Relaxed structures: IrNiO4

In IrNiO4, one O atom in 16 (next to 2 Ir and 1 Ni) was replaced by N or S. All runs used one cell of 24 atoms, in which the atoms and the lattice relaxed.

IrNiO4 (I41md), spin-polarized, relaxed in r2SCAN:
{"group": "I4_1md", "cell": {"a": 6.231, "c": 6.12}, "sites": [["Ir", "4a", 0, 0, 0.5112], ["Ni", "4a", 0, 0, 0.0012], ["O", "8b", 0, 0.3026, 0.0059], ["O", "8b", 0, 0.3048, 0.5103]]}

IrNiO4 (I41md), spin-polarized, relaxed in r2SCAN+rVV10:
{"group": "I4_1md", "cell": {"a": 6.209, "c": 6.108}, "sites": [["Ir", "4a", 0, 0, 0.5109], ["Ni", "4a", 0, 0, 0.0015], ["O", "8b", 0, 0.3024, 0.0065], ["O", "8b", 0, 0.3051, 0.5097]]}

IrNiO4 (I41md), spin-polarized, relaxed in HSE06:
{"group": "I4_1md", "cell": {"a": 6.205, "c": 6.14}, "sites": [["Ir", "4a", 0, 0, 0.5124], ["Ni", "4a", 0, 0, 0.9998], ["O", "8b", 0, 0.3017, 0.003], ["O", "8b", 0, 0.3031, 0.5134]]}

N substituting for O (next to 2 Ir and 1 Ni) in IrNiO4 (I41md), 1 in 16, spin-polarized, relaxed in r2SCAN:
24
Lattice="0 -0.0163 -6.0744 0 6.2365 0.017 6.2407 0 0" pbc="T T T"
Ir 0 -0.005 -4.59
O 1.231 3.129 -4.591
Ni 3.12 3.109 -4.556
O 5.01 3.129 -4.591
O 1.907 6.223 -4.596
O 4.334 6.223 -4.596
Ni 3.12 0 -3.055
N 0 1.194 -3.106
O 3.12 1.889 -3.073
Ir 0 3.014 -3.077
O 3.12 4.353 -3.062
O 0 5.002 -3.048
Ni 0 0.006 -1.556
O 1.889 0.01 -1.572
O 4.352 0.01 -1.572
O 1.226 3.101 -1.551
Ir 3.12 3.125 -1.571
O 5.015 3.101 -1.551
Ir 3.12 0 -0.069
O 0 1.222 -0.051
O 0 5.013 -0.055
O 3.12 1.898 -0.048
Ni 0 3.129 -0.005
O 3.12 4.34 -0.048

N substituting for O (next to 2 Ir and 1 Ni) in IrNiO4 (I41md), 1 in 16, spin-polarized, relaxed in PBEsol (doubtful):
24
Lattice="0 -0.0146 -6.0179 0 6.2256 0.0151 6.2307 0 0" pbc="T T T"
O 1.217 3.141 -4.568
O 5.013 3.141 -4.568
Ir 0 -0.009 -4.539
Ni 3.115 3.102 -4.526
O 1.906 6.21 -4.531
O 4.324 6.21 -4.531
N 0 1.193 -3.066
O 3.115 1.895 -3.068
O 3.115 4.328 -3.06
Ni 3.115 0.002 -3.033
Ir 0 3.013 -3.042
O 0 4.99 -3.011
Ni 0 0.022 -1.563
O 1.902 -0.002 -1.582
O 4.329 -0.002 -1.582
O 1.22 3.097 -1.517
Ir 3.115 3.118 -1.547
O 5.01 3.097 -1.517
Ir 3.115 0 -0.057
O 0 1.22 -0.057
O 0 5.005 -0.061
O 3.115 1.896 -0.028
Ni 0 3.122 -0.006
O 3.115 4.332 -0.03

N substituting for O (next to 2 Ir and 1 Ni) in IrNiO4 (I41md), 1 in 16, spin-polarized, relaxed in r2SCAN+rVV10:
24
Lattice="0 -0.0164 -6.0632 0 6.2147 0.0172 6.2195 0 0" pbc="T T T"
Ir 0 -0.006 -4.581
O 1.228 3.12 -4.587
O 4.992 3.12 -4.587
O 1.902 6.2 -4.584
O 4.318 6.2 -4.584
Ni 3.11 3.098 -4.55
Ni 3.11 0 -3.05
N 0 1.189 -3.098
O 3.11 1.881 -3.072
Ir 0 3.006 -3.07
O 3.11 4.338 -3.06
O 0 4.985 -3.038
Ni 0 0.007 -1.556
O 1.882 0.009 -1.572
O 4.338 0.009 -1.572
Ir 3.11 3.113 -1.566
O 1.22 3.091 -1.544
O 5 3.091 -1.544
O 0 1.219 -0.055
O 0 4.994 -0.058
O 3.11 1.893 -0.044
Ni 0 3.117 -0.006
O 3.11 4.323 -0.044
Ir 3.11 6.214 -0.05

S substituting for O (next to 2 Ir and 1 Ni) in IrNiO4 (I41md), 1 in 16, spin-polarized, relaxed in r2SCAN:
24
Lattice="0 -0.0151 -6.1888 0 6.47 0.0161 6.2344 0 0" pbc="T T T"
Ir 0 6.43 -4.76
O 1.239 3.319 -4.674
O 4.995 3.319 -4.674
O 1.918 6.413 -4.738
O 4.317 6.413 -4.738
Ni 3.117 3.236 -4.623
S 0 1.273 -3.091
O 3.117 1.96 -3.09
Ir 0 3.375 -3.137
O 3.117 4.47 -3.092
O 0 5.265 -3.14
Ni 3.117 6.423 -3.104
Ir 3.117 3.222 -1.597
O 1.231 3.311 -1.571
O 5.003 3.311 -1.571
O 1.89 6.404 -1.561
O 4.344 6.404 -1.561
Ni 0 6.382 -1.468
O 0 1.212 -0.08
O 3.117 1.928 -0.085
O 3.117 4.488 -0.062
O 0 5.156 -0.063
Ir 3.117 6.432 -0.075
Ni 0 3.235 0.001

S substituting for O (next to 2 Ir and 1 Ni) in IrNiO4 (I41md), 1 in 16, spin-polarized, relaxed in PBEsol (doubtful):
24
Lattice="0 -0.0156 -6.1486 0 6.4303 0.0166 6.2069 0 0" pbc="T T T"
O 1.221 3.298 -4.664
O 4.985 3.298 -4.664
Ir 0 6.384 -4.721
O 1.913 6.373 -4.689
O 4.294 6.373 -4.689
Ni 3.103 3.205 -4.611
S 0 1.261 -3.059
O 3.103 1.946 -3.088
Ir 0 3.353 -3.107
O 3.103 4.447 -3.09
O 0 5.234 -3.116
Ni 3.103 6.385 -3.088
Ir 3.103 3.203 -1.573
O 1.89 6.366 -1.568
O 4.317 6.366 -1.568
O 1.215 3.292 -1.542
O 4.992 3.292 -1.542
Ni 0 6.349 -1.469
O 0 1.217 -0.08
O 3.103 1.917 -0.071
O 0 5.11 -0.065
Ir 3.103 6.396 -0.066
Ni 0 3.217 0.003
O 3.103 4.46 -0.049

S substituting for O (next to 2 Ir and 1 Ni) in IrNiO4 (I41md), 1 in 16, spin-polarized, relaxed in r2SCAN+rVV10:
24
Lattice="0 -0.0145 -6.178 0 6.4428 0.0154 6.2125 0 0" pbc="T T T"
Ir 0 6.404 -4.751
O 1.235 3.308 -4.67
O 4.978 3.308 -4.67
O 1.912 6.386 -4.726
O 4.3 6.386 -4.726
Ni 3.106 3.219 -4.618
S 0 1.268 -3.083
O 3.106 1.947 -3.088
Ir 0 3.363 -3.13
O 3.106 4.453 -3.092
O 0 5.247 -3.132
Ni 3.106 6.396 -3.1
Ir 3.106 3.207 -1.593
O 1.225 3.3 -1.565
O 4.988 3.3 -1.565
O 1.882 6.376 -1.562
O 4.33 6.376 -1.562
Ni 0 6.355 -1.467
O 0 1.213 -0.083
O 3.106 1.92 -0.08
O 3.106 4.468 -0.059
O 0 5.131 -0.065
Ir 3.106 6.403 -0.074
Ni 0 3.218 0

S substituting for O (next to 2 Ir and 1 Ni) in IrNiO4 (I41md), 1 in 16, spin-polarized, relaxed in HSE06:
24
Lattice="0 -0.0329 -6.2157 0 6.4923 0.0347 6.236 0 0" pbc="T T T"
Ni 0 3.22 -6.181
O 1.92 6.42 -4.776
O 4.316 6.42 -4.776
Ir 0 6.459 -4.772
O 1.242 3.32 -4.651
O 4.994 3.32 -4.651
Ni 3.118 3.229 -4.635
O 0 5.255 -3.204
S 0 1.262 -3.099
O 3.118 1.986 -3.063
Ir 0 3.374 -3.149
O 3.118 4.44 -3.077
Ni 3.118 6.439 -3.108
Ir 3.118 3.223 -1.641
O 1.254 3.312 -1.586
O 4.982 3.312 -1.586
O 1.875 6.426 -1.522
O 4.361 6.426 -1.522
Ni 0 6.379 -1.429
O 3.118 1.895 -0.104
O 3.118 4.53 -0.076
Ir 3.118 6.443 -0.073
O 0 1.265 -0.01
O 0 5.187 -0.026
